Relaxed structures: Sn4TiS4Se6

Biaxial strain was applied to Sn4TiS4Se6 in the (0001) plane. Positive strain is tensile. The atoms and the rest of the lattice relaxed, so that the only stress is the imposed one.

Sn4TiS4Se6 (P3m1), relaxed in optB88-vdW (VASP):
{"group": "P3m1", "cell": {"a": 3.764, "c": 30.193}, "sites": [["S", "1b", "1/3", "2/3", 0.2413], ["S", "1b", "1/3", "2/3", 0.6536], ["S", "1b", "1/3", "2/3", 0.855], ["S", "1c", "2/3", "1/3", 0.9494], ["Se", "1b", "1/3", "2/3", 0.0525], ["Se", "1b", "1/3", "2/3", 0.4491], ["Se", "1c", "2/3", "1/3", 0.1512], ["Se", "1c", "2/3", "1/3", 0.3404], ["Se", "1c", "2/3", "1/3", 0.5505], ["Se", "1c", "2/3", "1/3", 0.752], ["Sn", "1a", 0, 0, 0.3947], ["Sn", "1a", 0, 0, 0.6046], ["Sn", "1a", 0, 0, 0.8061], ["Sn", "1a", 0, 0, 0.9983], ["Ti", "1a", 0, 0, 0.2015]]}

Sn4TiS4Se6 (P3m1), relaxed in vdW-DF3-opt1 (Quantum ESPRESSO):
{"group": "P3m1", "cell": {"a": 3.722, "c": 29.687}, "sites": [["S", "1b", "1/3", "2/3", 0.2417], ["S", "1b", "1/3", "2/3", 0.6544], ["S", "1b", "1/3", "2/3", 0.8558], ["S", "1c", "2/3", "1/3", 0.9488], ["Se", "1b", "1/3", "2/3", 0.0532], ["Se", "1b", "1/3", "2/3", 0.4495], ["Se", "1c", "2/3", "1/3", 0.1504], ["Se", "1c", "2/3", "1/3", 0.3396], ["Se", "1c", "2/3", "1/3", 0.5499], ["Se", "1c", "2/3", "1/3", 0.7515], ["Sn", "1a", 0, 0, 0.3945], ["Sn", "1a", 0, 0, 0.6047], ["Sn", "1a", 0, 0, 0.8062], ["Sn", "1a", 0, 0, 0.9984], ["Ti", "1a", 0, 0, 0.2012]]}

Sn4TiS4Se6 (P3m1), relaxed in r2SCAN+rVV10 (our DFT code):
{"group": "P3m1", "cell": {"a": 3.716, "c": 30.459}, "sites": [["S", "1b", "1/3", "2/3", 0.2418], ["S", "1b", "1/3", "2/3", 0.6518], ["S", "1b", "1/3", "2/3", 0.8533], ["S", "1c", "2/3", "1/3", 0.9511], ["Se", "1b", "1/3", "2/3", 0.0515], ["Se", "1b", "1/3", "2/3", 0.4475], ["Se", "1c", "2/3", "1/3", 0.1524], ["Se", "1c", "2/3", "1/3", 0.3417], ["Se", "1c", "2/3", "1/3", 0.5513], ["Se", "1c", "2/3", "1/3", 0.753], ["Sn", "1a", 0, 0, 0.3946], ["Sn", "1a", 0, 0, 0.6041], ["Sn", "1a", 0, 0, 0.8056], ["Sn", "1a", 0, 0, 0.9987], ["Ti", "1a", 0, 0, 0.2017]]}

Sn4TiS4Se6 (P3m1), relaxed in HSE06+D3(BJ) (our DFT code):
{"group": "P3m1", "cell": {"a": 3.669, "c": 29.255}, "sites": [["S", "1b", "1/3", "2/3", 0.2436], ["S", "1b", "1/3", "2/3", 0.6532], ["S", "1b", "1/3", "2/3", 0.8548], ["S", "1c", "2/3", "1/3", 0.9496], ["Se", "1b", "1/3", "2/3", 0.0534], ["Se", "1b", "1/3", "2/3", 0.4496], ["Se", "1c", "2/3", "1/3", 0.1509], ["Se", "1c", "2/3", "1/3", 0.3401], ["Se", "1c", "2/3", "1/3", 0.5493], ["Se", "1c", "2/3", "1/3", 0.751], ["Sn", "1a", 0, 0, 0.3948], ["Sn", "1a", 0, 0, 0.6039], ["Sn", "1a", 0, 0, 0.8055], ["Sn", "1a", 0, 0, 0.9988], ["Ti", "1a", 0, 0, 0.2017]]}

Sn4TiS4Se6 (P3m1), relaxed in LDA (SIESTA):
{"group": "P3m1", "cell": {"a": 3.714, "c": 28.743}, "sites": [["S", "1b", "1/3", "2/3", 0.2415], ["S", "1b", "1/3", "2/3", 0.6575], ["S", "1b", "1/3", "2/3", 0.8587], ["S", "1c", "2/3", "1/3", 0.9455], ["Se", "1b", "1/3", "2/3", 0.0534], ["Se", "1b", "1/3", "2/3", 0.4515], ["Se", "1c", "2/3", "1/3", 0.148], ["Se", "1c", "2/3", "1/3", 0.338], ["Se", "1c", "2/3", "1/3", 0.5495], ["Se", "1c", "2/3", "1/3", 0.7509], ["Sn", "1a", 0, 0, 0.3947], ["Sn", "1a", 0, 0, 0.6062], ["Sn", "1a", 0, 0, 0.8075], ["Sn", "1a", 0, 0, 0.9967], ["Ti", "1a", 0, 0, 0.2004]]}

Sn4TiS4Se6 (P3m1), +0.75% biaxial strain in the (0001) plane, relaxed in r2SCAN+D3(BJ) (our DFT code):
{"group": "P3m1", "cell": {"a": 3.742, "c": 30.213}, "sites": [["S", "1b", "1/3", "2/3", 0.2415], ["S", "1b", "1/3", "2/3", 0.6519], ["S", "1b", "1/3", "2/3", 0.8535], ["S", "1c", "2/3", "1/3", 0.9511], ["Se", "1b", "1/3", "2/3", 0.0515], ["Se", "1b", "1/3", "2/3", 0.4474], ["Se", "1c", "2/3", "1/3", 0.1524], ["Se", "1c", "2/3", "1/3", 0.3415], ["Se", "1c", "2/3", "1/3", 0.5514], ["Se", "1c", "2/3", "1/3", 0.7531], ["Sn", "1a", 0, 0, 0.3944], ["Sn", "1a", 0, 0, 0.6042], ["Sn", "1a", 0, 0, 0.8058], ["Sn", "1a", 0, 0, 0.9987], ["Ti", "1a", 0, 0, 0.2017]]}

Sn4TiS4Se6 (P3m1), +0.75% biaxial strain in the (0001) plane, relaxed in rVV10 (our DFT code):
{"group": "P3m1", "cell": {"a": 3.825, "c": 29.686}, "sites": [["S", "1b", "1/3", "2/3", 0.241], ["S", "1b", "1/3", "2/3", 0.6549], ["S", "1b", "1/3", "2/3", 0.8558], ["S", "1c", "2/3", "1/3", 0.948], ["Se", "1b", "1/3", "2/3", 0.0526], ["Se", "1b", "1/3", "2/3", 0.4505], ["Se", "1c", "2/3", "1/3", 0.1503], ["Se", "1c", "2/3", "1/3", 0.34], ["Se", "1c", "2/3", "1/3", 0.5501], ["Se", "1c", "2/3", "1/3", 0.7513], ["Sn", "1a", 0, 0, 0.3952], ["Sn", "1a", 0, 0, 0.6052], ["Sn", "1a", 0, 0, 0.8062], ["Sn", "1a", 0, 0, 0.9975], ["Ti", "1a", 0, 0, 0.2014]]}

Sn4TiS4Se6 (P3m1), +0.75% biaxial strain in the (0001) plane, relaxed in vdW-DF3-opt1 (Quantum ESPRESSO):
{"group": "P3m1", "cell": {"a": 3.749, "c": 29.46}, "sites": [["S", "1b", "1/3", "2/3", 0.2414], ["S", "1b", "1/3", "2/3", 0.6545], ["S", "1b", "1/3", "2/3", 0.856], ["S", "1c", "2/3", "1/3", 0.9487], ["Se", "1b", "1/3", "2/3", 0.0532], ["Se", "1b", "1/3", "2/3", 0.4498], ["Se", "1c", "2/3", "1/3", 0.1503], ["Se", "1c", "2/3", "1/3", 0.3396], ["Se", "1c", "2/3", "1/3", 0.5499], ["Se", "1c", "2/3", "1/3", 0.7515], ["Sn", "1a", 0, 0, 0.3946], ["Sn", "1a", 0, 0, 0.6048], ["Sn", "1a", 0, 0, 0.8064], ["Sn", "1a", 0, 0, 0.9983], ["Ti", "1a", 0, 0, 0.2011]]}

Sn4TiS4Se6 (P3m1), +0.75% biaxial strain in the (0001) plane, relaxed in HSE06+D3(BJ) (our DFT code):
{"group": "P3m1", "cell": {"a": 3.697, "c": 29.088}, "sites": [["S", "1b", "1/3", "2/3", 0.2433], ["S", "1b", "1/3", "2/3", 0.6532], ["S", "1b", "1/3", "2/3", 0.8548], ["S", "1c", "2/3", "1/3", 0.9495], ["Se", "1b", "1/3", "2/3", 0.0532], ["Se", "1b", "1/3", "2/3", 0.4496], ["Se", "1c", "2/3", "1/3", 0.1509], ["Se", "1c", "2/3", "1/3", 0.3402], ["Se", "1c", "2/3", "1/3", 0.5494], ["Se", "1c", "2/3", "1/3", 0.7511], ["Sn", "1a", 0, 0, 0.3949], ["Sn", "1a", 0, 0, 0.604], ["Sn", "1a", 0, 0, 0.8056], ["Sn", "1a", 0, 0, 0.9986], ["Ti", "1a", 0, 0, 0.2017]]}

Sn4TiS4Se6 (P3m1), +0.75% biaxial strain in the (0001) plane, relaxed in LDA (SIESTA):
{"group": "P3m1", "cell": {"a": 3.741, "c": 28.499}, "sites": [["S", "1b", "1/3", "2/3", 0.2411], ["S", "1b", "1/3", "2/3", 0.6578], ["S", "1b", "1/3", "2/3", 0.859], ["S", "1c", "2/3", "1/3", 0.9451], ["Se", "1b", "1/3", "2/3", 0.0532], ["Se", "1b", "1/3", "2/3", 0.4518], ["Se", "1c", "2/3", "1/3", 0.1478], ["Se", "1c", "2/3", "1/3", 0.3379], ["Se", "1c", "2/3", "1/3", 0.5496], ["Se", "1c", "2/3", "1/3", 0.751], ["Sn", "1a", 0, 0, 0.3948], ["Sn", "1a", 0, 0, 0.6064], ["Sn", "1a", 0, 0, 0.8077], ["Sn", "1a", 0, 0, 0.9965], ["Ti", "1a", 0, 0, 0.2003]]}

Sn4TiS4Se6 (P3m1), +1.5% biaxial strain in the (0001) plane, relaxed in r2SCAN+D3(BJ) (our DFT code):
{"group": "P3m1", "cell": {"a": 3.769, "c": 30.035}, "sites": [["S", "1b", "1/3", "2/3", 0.2411], ["S", "1b", "1/3", "2/3", 0.6521], ["S", "1b", "1/3", "2/3", 0.8536], ["S", "1c", "2/3", "1/3", 0.9509], ["Se", "1b", "1/3", "2/3", 0.0514], ["Se", "1b", "1/3", "2/3", 0.4475], ["Se", "1c", "2/3", "1/3", 0.1524], ["Se", "1c", "2/3", "1/3", 0.3415], ["Se", "1c", "2/3", "1/3", 0.5516], ["Se", "1c", "2/3", "1/3", 0.7532], ["Sn", "1a", 0, 0, 0.3944], ["Sn", "1a", 0, 0, 0.6044], ["Sn", "1a", 0, 0, 0.8059], ["Sn", "1a", 0, 0, 0.9986], ["Ti", "1a", 0, 0, 0.2015]]}

Sn4TiS4Se6 (P3m1), +1.5% biaxial strain in the (0001) plane, relaxed in rVV10 (our DFT code):
{"group": "P3m1", "cell": {"a": 3.854, "c": 29.449}, "sites": [["S", "1b", "1/3", "2/3", 0.2406], ["S", "1b", "1/3", "2/3", 0.6552], ["S", "1b", "1/3", "2/3", 0.8561], ["S", "1c", "2/3", "1/3", 0.9477], ["Se", "1b", "1/3", "2/3", 0.0525], ["Se", "1b", "1/3", "2/3", 0.4508], ["Se", "1c", "2/3", "1/3", 0.1501], ["Se", "1c", "2/3", "1/3", 0.3399], ["Se", "1c", "2/3", "1/3", 0.5502], ["Se", "1c", "2/3", "1/3", 0.7513], ["Sn", "1a", 0, 0, 0.3953], ["Sn", "1a", 0, 0, 0.6054], ["Sn", "1a", 0, 0, 0.8064], ["Sn", "1a", 0, 0, 0.9973], ["Ti", "1a", 0, 0, 0.2012]]}

Sn4TiS4Se6 (P3m1), +1.5% biaxial strain in the (0001) plane, relaxed in vdW-DF3-opt1 (Quantum ESPRESSO):
{"group": "P3m1", "cell": {"a": 3.777, "c": 29.22}, "sites": [["S", "1b", "1/3", "2/3", 0.2409], ["S", "1b", "1/3", "2/3", 0.6548], ["S", "1b", "1/3", "2/3", 0.8563], ["S", "1c", "2/3", "1/3", 0.9483], ["Se", "1b", "1/3", "2/3", 0.0531], ["Se", "1b", "1/3", "2/3", 0.45], ["Se", "1c", "2/3", "1/3", 0.15], ["Se", "1c", "2/3", "1/3", 0.3396], ["Se", "1c", "2/3", "1/3", 0.55], ["Se", "1c", "2/3", "1/3", 0.7516], ["Sn", "1a", 0, 0, 0.3947], ["Sn", "1a", 0, 0, 0.605], ["Sn", "1a", 0, 0, 0.8065], ["Sn", "1a", 0, 0, 0.9981], ["Ti", "1a", 0, 0, 0.2009]]}

Sn4TiS4Se6 (P3m1), +1.5% biaxial strain in the (0001) plane, relaxed in HSE06+D3(BJ) (our DFT code):
{"group": "P3m1", "cell": {"a": 3.724, "c": 28.912}, "sites": [["S", "1b", "1/3", "2/3", 0.2429], ["S", "1b", "1/3", "2/3", 0.6533], ["S", "1b", "1/3", "2/3", 0.8548], ["S", "1c", "2/3", "1/3", 0.9494], ["Se", "1b", "1/3", "2/3", 0.0531], ["Se", "1b", "1/3", "2/3", 0.4497], ["Se", "1c", "2/3", "1/3", 0.1509], ["Se", "1c", "2/3", "1/3", 0.3403], ["Se", "1c", "2/3", "1/3", 0.5496], ["Se", "1c", "2/3", "1/3", 0.7512], ["Sn", "1a", 0, 0, 0.3949], ["Sn", "1a", 0, 0, 0.6041], ["Sn", "1a", 0, 0, 0.8057], ["Sn", "1a", 0, 0, 0.9985], ["Ti", "1a", 0, 0, 0.2016]]}

Sn4TiS4Se6 (P3m1), +1.5% biaxial strain in the (0001) plane, relaxed in LDA (SIESTA):
{"group": "P3m1", "cell": {"a": 3.769, "c": 28.238}, "sites": [["S", "1b", "1/3", "2/3", 0.2405], ["S", "1b", "1/3", "2/3", 0.6584], ["S", "1b", "1/3", "2/3", 0.8594], ["S", "1c", "2/3", "1/3", 0.9443], ["Se", "1b", "1/3", "2/3", 0.0528], ["Se", "1b", "1/3", "2/3", 0.4523], ["Se", "1c", "2/3", "1/3", 0.1475], ["Se", "1c", "2/3", "1/3", 0.338], ["Se", "1c", "2/3", "1/3", 0.5499], ["Se", "1c", "2/3", "1/3", 0.7511], ["Sn", "1a", 0, 0, 0.3951], ["Sn", "1a", 0, 0, 0.6069], ["Sn", "1a", 0, 0, 0.8079], ["Sn", "1a", 0, 0, 0.9958], ["Ti", "1a", 0, 0, 0.2]]}

Sn4TiS4Se6 (P3m1), +2.25% biaxial strain in the (0001) plane, relaxed in r2SCAN+D3(BJ) (our DFT code):
{"group": "P3m1", "cell": {"a": 3.797, "c": 29.841}, "sites": [["S", "1b", "1/3", "2/3", 0.2407], ["S", "1b", "1/3", "2/3", 0.6522], ["S", "1b", "1/3", "2/3", 0.8536], ["S", "1c", "2/3", "1/3", 0.9508], ["Se", "1b", "1/3", "2/3", 0.0512], ["Se", "1b", "1/3", "2/3", 0.4476], ["Se", "1c", "2/3", "1/3", 0.1523], ["Se", "1c", "2/3", "1/3", 0.3416], ["Se", "1c", "2/3", "1/3", 0.5517], ["Se", "1c", "2/3", "1/3", 0.7533], ["Sn", "1a", 0, 0, 0.3945], ["Sn", "1a", 0, 0, 0.6045], ["Sn", "1a", 0, 0, 0.806], ["Sn", "1a", 0, 0, 0.9984], ["Ti", "1a", 0, 0, 0.2014]]}

Sn4TiS4Se6 (P3m1), +2.25% biaxial strain in the (0001) plane, relaxed in rVV10 (our DFT code):
{"group": "P3m1", "cell": {"a": 3.882, "c": 29.197}, "sites": [["S", "1b", "1/3", "2/3", 0.2401], ["S", "1b", "1/3", "2/3", 0.6556], ["S", "1b", "1/3", "2/3", 0.8564], ["S", "1c", "2/3", "1/3", 0.9473], ["Se", "1b", "1/3", "2/3", 0.0524], ["Se", "1b", "1/3", "2/3", 0.4512], ["Se", "1c", "2/3", "1/3", 0.1498], ["Se", "1c", "2/3", "1/3", 0.34], ["Se", "1c", "2/3", "1/3", 0.5503], ["Se", "1c", "2/3", "1/3", 0.7513], ["Sn", "1a", 0, 0, 0.3955], ["Sn", "1a", 0, 0, 0.6057], ["Sn", "1a", 0, 0, 0.8066], ["Sn", "1a", 0, 0, 0.997], ["Ti", "1a", 0, 0, 0.201]]}

Sn4TiS4Se6 (P3m1), +2.25% biaxial strain in the (0001) plane, relaxed in optB88-vdW (VASP):
{"group": "P3m1", "cell": {"a": 3.848, "c": 29.501}, "sites": [["S", "1b", "1/3", "2/3", 0.2401], ["S", "1b", "1/3", "2/3", 0.6544], ["S", "1b", "1/3", "2/3", 0.8556], ["S", "1c", "2/3", "1/3", 0.9486], ["Se", "1b", "1/3", "2/3", 0.0522], ["Se", "1b", "1/3", "2/3", 0.4499], ["Se", "1c", "2/3", "1/3", 0.1507], ["Se", "1c", "2/3", "1/3", 0.3404], ["Se", "1c", "2/3", "1/3", 0.5506], ["Se", "1c", "2/3", "1/3", 0.752], ["Sn", "1a", 0, 0, 0.3951], ["Sn", "1a", 0, 0, 0.6052], ["Sn", "1a", 0, 0, 0.8064], ["Sn", "1a", 0, 0, 0.9977], ["Ti", "1a", 0, 0, 0.201]]}

Sn4TiS4Se6 (P3m1), +2.25% biaxial strain in the (0001) plane, relaxed in vdW-DF3-opt1 (Quantum ESPRESSO):
{"group": "P3m1", "cell": {"a": 3.805, "c": 28.969}, "sites": [["S", "1b", "1/3", "2/3", 0.2404], ["S", "1b", "1/3", "2/3", 0.6552], ["S", "1b", "1/3", "2/3", 0.8566], ["S", "1c", "2/3", "1/3", 0.9479], ["Se", "1b", "1/3", "2/3", 0.0529], ["Se", "1b", "1/3", "2/3", 0.4505], ["Se", "1c", "2/3", "1/3", 0.1498], ["Se", "1c", "2/3", "1/3", 0.3396], ["Se", "1c", "2/3", "1/3", 0.5501], ["Se", "1c", "2/3", "1/3", 0.7517], ["Sn", "1a", 0, 0, 0.395], ["Sn", "1a", 0, 0, 0.6053], ["Sn", "1a", 0, 0, 0.8067], ["Sn", "1a", 0, 0, 0.9977], ["Ti", "1a", 0, 0, 0.2007]]}

Sn4TiS4Se6 (P3m1), +2.25% biaxial strain in the (0001) plane, relaxed in r2SCAN+rVV10 (our DFT code):
{"group": "P3m1", "cell": {"a": 3.799, "c": 29.881}, "sites": [["S", "1b", "1/3", "2/3", 0.2407], ["S", "1b", "1/3", "2/3", 0.6523], ["S", "1b", "1/3", "2/3", 0.8536], ["S", "1c", "2/3", "1/3", 0.9507], ["Se", "1b", "1/3", "2/3", 0.0511], ["Se", "1b", "1/3", "2/3", 0.4478], ["Se", "1c", "2/3", "1/3", 0.1522], ["Se", "1c", "2/3", "1/3", 0.3418], ["Se", "1c", "2/3", "1/3", 0.5518], ["Se", "1c", "2/3", "1/3", 0.7532], ["Sn", "1a", 0, 0, 0.3948], ["Sn", "1a", 0, 0, 0.6046], ["Sn", "1a", 0, 0, 0.8059], ["Sn", "1a", 0, 0, 0.9983], ["Ti", "1a", 0, 0, 0.2014]]}

Sn4TiS4Se6 (P3m1), +2.25% biaxial strain in the (0001) plane, relaxed in HSE06+D3(BJ) (our DFT code):
{"group": "P3m1", "cell": {"a": 3.752, "c": 28.725}, "sites": [["S", "1b", "1/3", "2/3", 0.2425], ["S", "1b", "1/3", "2/3", 0.6535], ["S", "1b", "1/3", "2/3", 0.8549], ["S", "1c", "2/3", "1/3", 0.9494], ["Se", "1b", "1/3", "2/3", 0.053], ["Se", "1b", "1/3", "2/3", 0.4497], ["Se", "1c", "2/3", "1/3", 0.1508], ["Se", "1c", "2/3", "1/3", 0.3403], ["Se", "1c", "2/3", "1/3", 0.5497], ["Se", "1c", "2/3", "1/3", 0.7513], ["Sn", "1a", 0, 0, 0.3949], ["Sn", "1a", 0, 0, 0.6043], ["Sn", "1a", 0, 0, 0.8058], ["Sn", "1a", 0, 0, 0.9984], ["Ti", "1a", 0, 0, 0.2015]]}

Sn4TiS4Se6 (P3m1), +2.25% biaxial strain in the (0001) plane, relaxed in LDA (SIESTA):
{"group": "P3m1", "cell": {"a": 3.797, "c": 27.96}, "sites": [["S", "1b", "1/3", "2/3", 0.2397], ["S", "1b", "1/3", "2/3", 0.6593], ["S", "1b", "1/3", "2/3", 0.8601], ["S", "1c", "2/3", "1/3", 0.9433], ["Se", "1b", "1/3", "2/3", 0.0521], ["Se", "1b", "1/3", "2/3", 0.453], ["Se", "1c", "2/3", "1/3", 0.1468], ["Se", "1c", "2/3", "1/3", 0.3381], ["Se", "1c", "2/3", "1/3", 0.5503], ["Se", "1c", "2/3", "1/3", 0.7514], ["Sn", "1a", 0, 0, 0.3955], ["Sn", "1a", 0, 0, 0.6075], ["Sn", "1a", 0, 0, 0.8084], ["Sn", "1a", 0, 0, 0.995], ["Ti", "1a", 0, 0, 0.1994]]}

Sn4TiS4Se6 (P3m1), +2.25% biaxial strain in the (0001) plane, other dimensions held, relaxed in r2SCAN+D3(BJ) (our DFT code):
{"group": "P3m1", "cell": {"a": 3.797, "c": 30.383}, "sites": [["S", "1b", "1/3", "2/3", 0.24], ["S", "1b", "1/3", "2/3", 0.6514], ["S", "1b", "1/3", "2/3", 0.853], ["S", "1c", "2/3", "1/3", 0.9519], ["Se", "1b", "1/3", "2/3", 0.0507], ["Se", "1b", "1/3", "2/3", 0.4464], ["Se", "1c", "2/3", "1/3", 0.1529], ["Se", "1c", "2/3", "1/3", 0.3421], ["Se", "1c", "2/3", "1/3", 0.5525], ["Se", "1c", "2/3", "1/3", 0.7542], ["Sn", "1a", 0, 0, 0.3942], ["Sn", "1a", 0, 0, 0.6045], ["Sn", "1a", 0, 0, 0.8061], ["Sn", "1a", 0, 0, 0.9987], ["Ti", "1a", 0, 0, 0.2013]]}

Sn4TiS4Se6 (P3m1), +2.25% biaxial strain in the (0001) plane, other dimensions held, relaxed in rVV10 (our DFT code):
{"group": "P3m1", "cell": {"a": 3.882, "c": 29.914}, "sites": [["S", "1b", "1/3", "2/3", 0.2394], ["S", "1b", "1/3", "2/3", 0.6543], ["S", "1b", "1/3", "2/3", 0.8552], ["S", "1c", "2/3", "1/3", 0.9487], ["Se", "1b", "1/3", "2/3", 0.0516], ["Se", "1b", "1/3", "2/3", 0.4499], ["Se", "1c", "2/3", "1/3", 0.1508], ["Se", "1c", "2/3", "1/3", 0.341], ["Se", "1c", "2/3", "1/3", 0.5512], ["Se", "1c", "2/3", "1/3", 0.7523], ["Sn", "1a", 0, 0, 0.3954], ["Sn", "1a", 0, 0, 0.6054], ["Sn", "1a", 0, 0, 0.8064], ["Sn", "1a", 0, 0, 0.9974], ["Ti", "1a", 0, 0, 0.201]]}

Sn4TiS4Se6 (P3m1), +2.25% biaxial strain in the (0001) plane, other dimensions held, relaxed in vdW-DF3-opt1 (Quantum ESPRESSO):
{"group": "P3m1", "cell": {"a": 3.805, "c": 29.685}, "sites": [["S", "1b", "1/3", "2/3", 0.2396], ["S", "1b", "1/3", "2/3", 0.6536], ["S", "1b", "1/3", "2/3", 0.8556], ["S", "1c", "2/3", "1/3", 0.9498], ["Se", "1b", "1/3", "2/3", 0.0525], ["Se", "1b", "1/3", "2/3", 0.4488], ["Se", "1c", "2/3", "1/3", 0.1508], ["Se", "1c", "2/3", "1/3", 0.3404], ["Se", "1c", "2/3", "1/3", 0.5508], ["Se", "1c", "2/3", "1/3", 0.7529], ["Sn", "1a", 0, 0, 0.3945], ["Sn", "1a", 0, 0, 0.6047], ["Sn", "1a", 0, 0, 0.8068], ["Sn", "1a", 0, 0, 0.9985], ["Ti", "1a", 0, 0, 0.2007]]}

Sn4TiS4Se6 (P3m1), +2.25% biaxial strain in the (0001) plane, other dimensions held, relaxed in HSE06+D3(BJ) (our DFT code):
{"group": "P3m1", "cell": {"a": 3.752, "c": 29.258}, "sites": [["S", "1b", "1/3", "2/3", 0.2422], ["S", "1b", "1/3", "2/3", 0.6524], ["S", "1b", "1/3", "2/3", 0.854], ["S", "1c", "2/3", "1/3", 0.9505], ["Se", "1b", "1/3", "2/3", 0.0525], ["Se", "1b", "1/3", "2/3", 0.4487], ["Se", "1c", "2/3", "1/3", 0.1518], ["Se", "1c", "2/3", "1/3", 0.3409], ["Se", "1c", "2/3", "1/3", 0.5503], ["Se", "1c", "2/3", "1/3", 0.752], ["Sn", "1a", 0, 0, 0.3948], ["Sn", "1a", 0, 0, 0.604], ["Sn", "1a", 0, 0, 0.8056], ["Sn", "1a", 0, 0, 0.9988], ["Ti", "1a", 0, 0, 0.2017]]}

Sn4TiS4Se6 (P3m1), +2.25% biaxial strain in the (0001) plane, other dimensions held, relaxed in LDA (SIESTA):
{"group": "P3m1", "cell": {"a": 3.797, "c": 28.746}, "sites": [["S", "1b", "1/3", "2/3", 0.2387], ["S", "1b", "1/3", "2/3", 0.6578], ["S", "1b", "1/3", "2/3", 0.8588], ["S", "1c", "2/3", "1/3", 0.9452], ["Se", "1b", "1/3", "2/3", 0.0515], ["Se", "1b", "1/3", "2/3", 0.4512], ["Se", "1c", "2/3", "1/3", 0.1478], ["Se", "1c", "2/3", "1/3", 0.3392], ["Se", "1c", "2/3", "1/3", 0.5515], ["Se", "1c", "2/3", "1/3", 0.7527], ["Sn", "1a", 0, 0, 0.3951], ["Sn", "1a", 0, 0, 0.6073], ["Sn", "1a", 0, 0, 0.8084], ["Sn", "1a", 0, 0, 0.9957], ["Ti", "1a", 0, 0, 0.1993]]}
